Computed properties of NaLiCu2Se2 (Immm)

This crystal was modelled from LiCuO (Cmme; itself made from Cu2O by substitution) by relaxing it anew from a structure of space group I4/mmm, then replacing 50% of the Li by Na in an ordered pattern, then replacing O by Se.

We optimised the atoms and lattice with plane-wave PBEsol in our DFT code, keeping the symmetry. We then ran the hybrid HSEsol (our DFT code) on the result. For comparison we relaxed it with the machine-learned potential MACE-MPA-0.

Computing times, on virtual CPUs of a shared Intel Xeon (Granite Rapids) server
Method | k-points | One run
PBEsol (our DFT code) | 5×5×5 | 2.4 min on 1 CPU
r2SCAN (our DFT code) | 5×5×5 | 1.7 min on 2 CPUs
HSEsol (our DFT code) | 3×3×3 | 80 s on 6 CPUs
MACE-MPA-0 | n/a | under 1 s on 1 CPU
One run is the wall time to compute the 12-atom cell from scratch, at fixed geometry with those k-points, plus any analysis of its bands, orbitals and charges, which differs between methods.

A machine-learned potential finds that this structure, once disturbed, distorts and gains at least 19 meV per atom.

The crystal is orthorhombic (Immm). Its primitive cell in fractional coordinates:
a, b, c = 7.894, 7.894, 7.894 Å; α, β, γ = 93.57°, 100.3°, 139.38°
Na 0.1986 0.5 0.6986
Na 0.8014 0.5 0.3014
Li 0.5 0.1712 0.6712
Li 0.5 0.8288 0.3288
Se 0.6871 0 0.6871
Se 0.3129 0 0.3129
Se 0 0.7117 0.7117
Se 0 0.2883 0.2883
Cu 0.1308 0.1207 0.2515
Cu 0.8692 0.1207 0.9899
Cu 0.1308 0.8793 0.0101
Cu 0.8692 0.8793 0.7485

Property | Method and value
Band gap (eV) | PBEsol gives 0.79, HSEsol gives 1.85
Formation energy (eV/atom) | PBEsol gives −0.469, MACE-MPA-0 gives −0.536
Volume per atom (Å³) | PBEsol gives 24.97, MACE-MPA-0 gives 25.91
Harmonic-mean electron mass (m_e) | PBEsol gives 0.368
Harmonic-mean hole mass (m_e) | PBEsol gives 0.89

In PBEsol the gap is direct; the valence edge is mainly Se p and Cu d. Local-orbital PBE in the program CP2K has no result, as its relaxation didn't settle in 14 steps.

At 0 K, PBEsol finds it unstable, with imaginary vibration at the zone centre (down to 29i cm⁻¹).